Crystal record: Pd4Co4Si3Ge (Pm)

Pd4Co4Si3Ge was modelled from Pt4Co4Si3Ge (Pm; itself made from Co2Si by substitution) by replacing Pt by Pd.

How was it computed?
Structure relaxed by r2SCAN in our DFT code. Also run on that structure: the hybrid HSE06 (our DFT code).

Computing times, on virtual CPUs of a shared AMD EPYC server
Method | k-points | One run
r2SCAN (our DFT code) | 6×8×4 | 3 min on 2 CPUs
r2SCAN (VASP) | 6×8×4 | not given
HSE06 (our DFT code) | 6×8×4 | 3.5 min on 12 CPUs
One run is the wall time to compute the 12-atom cell from scratch, at fixed geometry with those k-points, plus any analysis of its bands, orbitals and charges, which differs between methods.

r2SCAN tends to overstate a metal's moments. HSE06 tends to make a metal's bands too wide and its moments too large, so a GGA is often nearer to measurement. The density of states is a broadened average over interpolated bands, and can be 20% or more from the value at the Fermi level itself. Bulk Pd4Co4Si3Ge was computed with parallel spins. At its relaxed geometry under PBEsol, the lower of two antiparallel starts ends within 15 meV per magnetic atom, so the true order is left open. That test may not hold for r2SCAN, which finds much larger moments.

What does the calculation predict?
Method | Formation energy (eV/atom) | Spin moment per atom (μB) | Volume per atom (Å³) | Density of states within 0.4 eV of E_F (states/eV per atom)
r2SCAN | −0.307 | 0.37 | 12.71 | 0.48
HSE06 | n/a | 0.50 | n/a | 0.23

It has no band gap in r2SCAN. It has none in HSE06 either. PBEsol in our DFT code disagrees on the density of states within 0.4 eV of E_F, giving 0.71 states/eV per atom.

What is known of its stability?
At 0 K, the machine-learned potential PET-OMat-S finds no imaginary vibration in a supercell of 48 atoms.

Where are the atoms?
data_Pd4Co4Si3Ge
_symmetry_space_group_name_H-M 'Pm'
_symmetry_Int_Tables_number 6
_cell_length_a 5.244
_cell_length_b 3.83
_cell_length_c 7.594
_cell_angle_alpha 90
_cell_angle_beta 90.39
_cell_angle_gamma 90
loop_
_atom_site_label
_atom_site_fract_x
_atom_site_fract_y
_atom_site_fract_z
Si1 0.2441 0 0.8522
Si2 0.8014 0.5 0.1241
Si3 0.2936 0.5 0.3985
Co1 0.1787 0 0.5491
Co2 0.5249 0 0.2915
Co3 0.4478 0.5 0.7
Co4 0.0397 0 0.2249
Ge1 0.6826 0 0.6111
Pd1 0.8277 0.5 0.4351
Pd2 0.3174 0.5 0.0668
Pd3 0.676 0 0.9531
Pd4 0.9662 0.5 0.7934